Relaxed structures: GaAlO3

In GaAlO3, one Ga atom in 6 (4-fold site) was replaced by Ti or Cd. All runs used one cell of 30 atoms, in which the atoms and the lattice relaxed.

Ti substituting for Ga (4-fold site) in GaAlO3 (Cm), 1 in 6, spin-polarized, relaxed in PBEsol:
30
Lattice="-5.8104 2.9762 -0.013 4.3333 1.4872 -5.802 -1.4773 -4.4657 -5.8167" pbc="T T T"
Ga -1.49 -0.038 -10.599
Ga 1.533 -1.49 -9.792
O -3.069 -0.019 -9.669
O 0.083 -0.023 -9.586
O -4.538 -1.5 -7.765
O 1.288 -1.474 -7.756
O -1.301 -1.515 -7.728
Al -0.111 0.011 -7.657
O -1.32 1.486 -7.726
Al -0.056 -2.976 -7.619
Al -2.915 -1.498 -6.936
Al -2.91 1.492 -6.926
O -2.955 -2.983 -5.952
O -2.958 -0.007 -5.962
O 2.854 0.011 -5.94
O -5.781 0 -5.804
O 0 0.051 -5.817
O 0 2.921 -5.82
Ga -0.04 -1.455 -4.778
Ti -0.034 1.487 -4.537
Ga -2.929 -0.021 -4.01
Ga -2.872 2.99 -3.996
O -1.633 -1.467 -3.87
O -4.282 1.502 -3.784
O -1.73 1.475 -3.833
O 1.67 1.501 -3.714
O -3.072 -0.007 -1.99
O 0.165 0.029 -1.919
Al -4.456 1.477 -1.859
Al -1.458 0.004 -1.133

Cd substituting for Ga (4-fold site) in GaAlO3 (Cm), 1 in 6, spin-polarized, relaxed in PBEsol:
30
Lattice="-5.7604 2.9988 0.0061 4.3171 1.5015 -5.9666 -1.4479 -4.5049 -5.9626" pbc="T T T"
Ga -1.414 0.01 -10.914
Ga 1.55 -1.526 -10.023
O -2.964 -0.017 -9.958
O 0.098 -0.01 -9.815
O 0.276 -2.99 -9.715
O 1.35 -1.483 -7.994
O -4.46 -1.485 -7.949
O -1.278 -1.525 -7.886
Al -0.084 -0.017 -7.893
Al -0.047 -3.004 -7.842
O -1.283 1.493 -7.834
Al -2.875 -1.511 -7.058
Al -2.878 1.502 -7.024
O -2.934 -3.011 -6.067
O 0.109 -0.147 -6.101
O -2.91 -0.009 -6.062
O 2.853 0.014 -6.06
O 0.103 3.134 -6.113
O -5.701 0.005 -5.985
Ga -0.039 -1.514 -4.931
Cd -0.048 1.497 -4.842
Ga -2.887 -0.016 -4.071
O -1.618 -1.491 -4.011
Ga -2.824 3.031 -4.045
O -4.303 1.499 -3.828
O -1.795 1.489 -3.806
O -3.053 -0.035 -2.012
O 0.14 0.027 -1.925
Al -4.434 1.512 -1.937
Al -1.465 0.005 -1.11
